Relaxed structures: TiMn4Al

In TiMn4Al, a fraction x of the Al atoms was replaced by Ga. Every composition used one cell of 24 atoms with 4 of these sites, and the atoms and the lattice relaxed.

Ti4Mn16Al3Ga (P-43m), relaxed in PBEsol (VASP):
{"group": "P-43m", "cell": {"a": 6.587}, "sites": [["Al", "3c", 0, 0.5, 0.5], ["Ga", "1a", 0, 0, 0], ["Mn", "4e", 0.3745, 0.3745, 0.3745], ["Mn", "12i", 0.1258, 0.1258, 0.3744], ["Ti", "4e", 0.2494, 0.2494, 0.7506]]}

Ti2Mn8AlGa (P-4m2), relaxed in r2SCAN (VASP):
{"group": "P-4m2", "cell": {"a": 4.677, "c": 6.613}, "sites": [["Al", "1a", 0, 0, 0], ["Ga", "1c", 0.5, 0.5, 0.5], ["Mn", "4j", 0, 0.2511, 0.6259], ["Mn", "4k", 0.249, 0.5, 0.8747], ["Ti", "2g", 0, 0.5, 0.2512]]}

Ti2Mn8AlGa (P-4m2), relaxed in PBEsol (VASP):
{"group": "P-4m2", "cell": {"a": 4.657, "c": 6.585}, "sites": [["Al", "1a", 0, 0, 0], ["Ga", "1c", 0.5, 0.5, 0.5], ["Mn", "4j", 0, 0.2515, 0.626], ["Mn", "4k", 0.2487, 0.5, 0.8744], ["Ti", "2g", 0, 0.5, 0.2512]]}

Ti4Mn16AlGa3 (P-43m), spin-polarized, relaxed in PBEsol (VASP):
{"group": "P-43m", "cell": {"a": 6.584}, "sites": [["Al", "1b", 0.5, 0.5, 0.5], ["Ga", "3d", 0, 0, 0.5], ["Mn", "4e", 0.126, 0.126, 0.874], ["Mn", "12i", 0.1259, 0.3743, 0.6257], ["Ti", "4e", 0.2494, 0.2494, 0.2494]]}

TiMn4Ga (F-43m), relaxed in r2SCAN (VASP):
{"group": "F-43m", "cell": {"a": 6.613}, "sites": [["Ga", "4c", 0.25, 0.25, 0.25], ["Mn", "16e", 0.1244, 0.1244, 0.6244], ["Ti", "4a", 0, 0, 0]]}

TiMn4Ga (F-43m), relaxed in PBEsol (VASP):
{"group": "F-43m", "cell": {"a": 6.583}, "sites": [["Ga", "4c", 0.25, 0.25, 0.25], ["Mn", "16e", 0.1241, 0.1241, 0.6241], ["Ti", "4a", 0, 0, 0]]}
